Mg3CdO4 (P3m1)

This crystal was built from ZnO (P63mc) by replacing Zn by Cd, then replacing 75% of the Cd by Mg in an ordered pattern. Its cell repeats the parent's along one axis only, so it is a superlattice, whose gap and energy can be far from those of a well-mixed alloy.

Structure relaxed by PBEsol in the program VASP. Also run on that structure: the hybrid HSE06 (VASP). Relaxed separately: the machine-learned potential SevenNet-0.

Computing times, on virtual CPUs of a shared server
Method | k-points | Work | Runs | Total CPU time
PBEsol (VASP) | 8×8×2 | 5 cells of 8 atoms, relaxed, some with phonons, elastic constants and permittivity | 77 | 62 min
r2SCAN (VASP) | 8×8×2 | 5 cells of 8 atoms, fixed geometry | 13 | 22 min
HSE06 (VASP) | 5×5×1 | 5 cells of 8 atoms, fixed geometry | 5 | 33 min
SevenNet-0 | n/a | 5 cells of 8 atoms, relaxed, some with phonons and elastic constants | 81 | 1.6 min
This crystal was computed as one of a series. A total includes any relaxation, mostly from another method's geometry, and further runs for band edges, spin states, other properties or references, whose cells and meshes can differ.

Property | Method and value
Band gap (eV) | PBEsol gives 1.17, HSE06 gives 2.65
Formation energy (eV/atom) | PBEsol gives −2.255, SevenNet-0 gives −2.216
Volume per atom (Å³) | PBEsol gives 12.93, SevenNet-0 gives 13.38
Bulk modulus (GPa) | PBEsol gives 114, SevenNet-0 gives 103
Harmonic-mean electron mass (m_e) | PBEsol gives 0.314
Harmonic-mean hole mass (m_e) | PBEsol gives 1.15

In PBEsol the gap is direct in this ordered cell; the valence edge is mainly O p; the conduction edge is mainly O p, O s and Cd s.

At 0 K, PBEsol finds no imaginary vibration at the zone centre.

The crystal is trigonal (P3m1). Its primitive cell in JSON:
{"lattice_angstrom": [[3.3362, 0.0, 0.0], [-1.6681, 2.8892, 0.0], [0.0, 0.0, 10.7324]], "species": ["O", "O", "O", "O", "Mg", "Mg", "Mg", "Cd"], "fractional": [[0.6667, 0.3333, 0.418], [0.6667, 0.3333, 0.9462], [0.3333, 0.6667, 0.1818], [0.3333, 0.6667, 0.7131], [0.6667, 0.3333, 0.2346], [0.6667, 0.3333, 0.7626], [0.3333, 0.6667, 0.9984], [0.3333, 0.6667, 0.5061]]}

Mg has 4 O at 1.97 to 2.01 Å; Cd has 4 O at 2.15 to 2.22 Å.